Relaxed structures: InGaAl2O6

In InGaAl2O6, one In atom in 4 was replaced by Si or Sn. All runs used one cell of 40 atoms, in which the atoms and the lattice relaxed.

Si substituting for In in InGaAl2O6 (R3), 1 in 4, relaxed in PBEsol (VASP):
{"group": "R3", "cell": {"a": 9.969, "c": 13.508}, "sites": [["Al", "3a", 0, 0, 0.1512], ["Al", "3a", 0, 0, 0.8479], ["Al", "9b", 0.0015, 0.4979, 0.8512], ["Al", "9b", 0.0081, 0.5018, 0.1514], ["Ga", "3a", 0, 0, 0.6391], ["Ga", "9b", 0.1651, 0.8303, 0.9735], ["In", "9b", 0.0029, 0.5007, 0.3667], ["O", "9b", 0.0039, 0.1459, 0.2534], ["O", "9b", 0.0073, 0.6581, 0.2388], ["O", "9b", 0.0076, 0.1784, 0.5784], ["O", "9b", 0.0332, 0.3504, 0.0908], ["O", "9b", 0.0339, 0.8516, 0.0897], ["O", "9b", 0.1613, 0.1327, 0.7533], ["O", "9b", 0.1622, 0.158, 0.4114], ["O", "9b", 0.1659, 0.4902, 0.5778], ["Si", "3a", 0, 0, 0.3529]]}

Sn substituting for In in InGaAl2O6 (R3), 1 in 4, spin-polarized, relaxed in PBEsol (VASP):
{"group": "R3", "cell": {"a": 10.048, "c": 13.587}, "sites": [["Al", "3a", 0, 0, 0.1522], ["Al", "3a", 0, 0, 0.8472], ["Al", "9b", 0.0005, 0.5006, 0.848], ["Al", "9b", 0.1668, 0.3349, 0.487], ["Ga", "3a", 0, 0, 0.6393], ["Ga", "9b", 0.0022, 0.5012, 0.6394], ["In", "9b", 0.0004, 0.5005, 0.3667], ["O", "9b", 0.0004, 0.1562, 0.2436], ["O", "9b", 0.0011, 0.6563, 0.2438], ["O", "9b", 0.0097, 0.1781, 0.5767], ["O", "9b", 0.0321, 0.8552, 0.0874], ["O", "9b", 0.0326, 0.3548, 0.0872], ["O", "9b", 0.1408, 0.6767, 0.0869], ["O", "9b", 0.1555, 0.1339, 0.7539], ["O", "9b", 0.1687, 0.4903, 0.5769], ["Sn", "3a", 0, 0, 0.3682]]}
